Pd4Au3Ag2Cd3 (P-3m1)

This crystal was modelled from Pd4Au3Ag2In3 (P-3m1; itself made from Pd2AuIn by substitution) by replacing In by Cd.

How was it computed?
We optimised the atoms and lattice with plane-wave r2SCAN in VASP, keeping the symmetry. For comparison we relaxed it with PBEsol (VASP) and the machine-learned potential PET-OMat-S.

Computing times, on virtual CPUs of a shared Intel Xeon server
Method | k-points | One run
r2SCAN (VASP) | 8×8×3 | not given
r2SCAN (GPAW) | 8×8×3 | 29 min on 8 CPUs
PBEsol (VASP) | 8×8×3 | not given
MS2 (VASP) | 8×8×3 | not given
PET-OMat-S | n/a | under 1 s on 1 CPU
One run is the wall time to compute the 12-atom cell from scratch, at fixed geometry with those k-points, plus any analysis of its bands, orbitals and charges, which differs between methods.

A machine-learned potential finds that this structure, once disturbed, distorts and gains at least 25 meV per atom. The density of states is a broadened average over interpolated bands, and can be 20% or more from the value at the Fermi level itself.

Where are the atoms?
Trigonal, P-3m1 (No. 164), with a = 4.594 Å, c = 11.233 Å
Pd 2c (0, 0, 0.2518), 2d (2/3, 1/3, 0.4212)
Ag 2d (1/3, 2/3, 0.0831)
Cd 2d (2/3, 1/3, 0.1764), 1b (0, 0, 1/2)
Au 2d (1/3, 2/3, 0.3334), 1a (0, 0, 0)

What is known of its stability?
At 0 K, PET-OMat-S finds almost no stiffness against one strain.

What does the calculation predict?
Property | Method and value
Formation energy (eV/atom) | r2SCAN gives −0.247, PBEsol gives −0.218, PET-OMat-S gives −0.229
Volume per atom (Å³) | r2SCAN gives 17.11, PBEsol gives 16.57, PET-OMat-S gives 17.60
Density of states within 0.4 eV of E_F (states/eV per atom) | r2SCAN gives 0.31, PBEsol gives 0.33

It has no band gap in r2SCAN.